Relaxed structures: YSc4N5

In YSc4N5, every Sc atom was replaced by Al or Ga. Each began in the structure of YSc4N5, and the atoms and the lattice relaxed within its symmetry.

YAl4N5 (R-3m), relaxed in PBE (VASP):
{"group": "R-3m", "cell": {"a": 3.012, "c": 36.896}, "sites": [["Al", "6c", 0, 0, 0.1983], ["Al", "6c", 0, 0, 0.405], ["N", "3b", 0, 0, 0.5], ["N", "6c", 0, 0, 0.1035], ["N", "6c", 0, 0, 0.2921], ["Y", "3a", 0, 0, 0]]}

YGa4N5 (R-3m), unstable to distortion according to a learned potential, relaxed in PBE (VASP):
{"group": "R-3m", "cell": {"a": 3.141, "c": 37.825}, "sites": [["Ga", "6c", 0, 0, 0.1989], ["Ga", "6c", 0, 0, 0.4031], ["N", "3b", 0, 0, 0.5], ["N", "6c", 0, 0, 0.1021], ["N", "6c", 0, 0, 0.2949], ["Y", "3a", 0, 0, 0]]}

YGa4N5 (R-3m), held on the lattice of YSc4N5, relaxed in PBE (VASP):
{"group": "R-3m", "cell": {"a": 3.252, "c": 39.821}, "sites": [["Ga", "6c", 0, 0, 0.1991], ["Ga", "6c", 0, 0, 0.4024], ["N", "3b", 0, 0, 0.5], ["N", "6c", 0, 0, 0.1015], ["N", "6c", 0, 0, 0.2958], ["Y", "3a", 0, 0, 0]]}
